Relaxed structures: Ge2Si3

Films of Ge2Si3 were cut with (001), (100) or (110) faces. Hydrogen caps every broken bond. Indices refer to the conventional cell of the ordered crystal (C2/m). On the cubic axes of the simpler crystal in which Si and Ge aren't told apart, (001) is of the type {511}, (100) is of the type {110} and (110) is of the type {320}. The in-plane lattice was held at the bulk's, and all atoms relaxed.

The (100) surface of Ge2Si3 (C2/m), 9.8 Å film, hydrogen-capped, relaxed in PBEsol (GPAW):
14
Lattice="3.9152 0.0001 0 -0.0001 5.529 0 0 0 23.2441" pbc="T T F"
H 0 0.17 6.5
H 1.958 2.616 6.465
Si 1.958 3.489 7.698
Si 0 4.803 7.718
Si 0 0.659 9.613
Ge 1.958 2.043 9.612
Ge 1.958 3.421 11.637
Ge 0 4.863 11.607
Ge 0 0.711 13.632
Si 1.958 2.096 13.631
Si 1.958 3.481 15.526
Si 0 4.794 15.546
H 1.958 2.584 16.744
H 0 0.138 16.779

The (110) surface of Ge2Si3 (C2/m), 7.7 Å film, hydrogen-capped, relaxed in PBEsol (GPAW):
32
Lattice="5.529 0.0002 0 -2.7538 9.9722 0 0 0 22.6868" pbc="T T F"
H 0.832 8.329 6.702
H -1.234 6.958 6.858
H 5.234 0.114 7.004
H 1.232 4.909 7.19
H 4.384 2.907 7.644
Si 1.861 8.881 7.657
H 1.213 1.103 8.112
Si 3.419 7.172 8.067
Ge 2.132 5.194 8.438
Ge 3.484 3.219 8.886
Si 2.091 1.328 9.318
Si 0.707 9.423 9.629
Ge -0.724 7.524 9.995
Ge 0.684 5.545 10.368
Si -0.643 3.599 10.777
Si 0.7 1.71 11.179
Si 2.076 9.8 11.508
Si -2.11 7.911 11.91
Ge 2.091 5.965 12.319
Ge 3.5 3.986 12.691
Si 2.069 2.087 13.058
Si 3.438 0.209 13.368
Ge -0.708 8.291 13.801
Ge 0.643 6.316 14.248
H 4.316 0.434 14.575
Si -0.644 4.338 14.619
Si 0.915 2.629 15.03
H -1.608 8.603 15.043
H 1.544 6.601 15.497
H 0.295 1.424 15.683
H 4.01 4.552 15.829
H 1.944 3.181 15.985
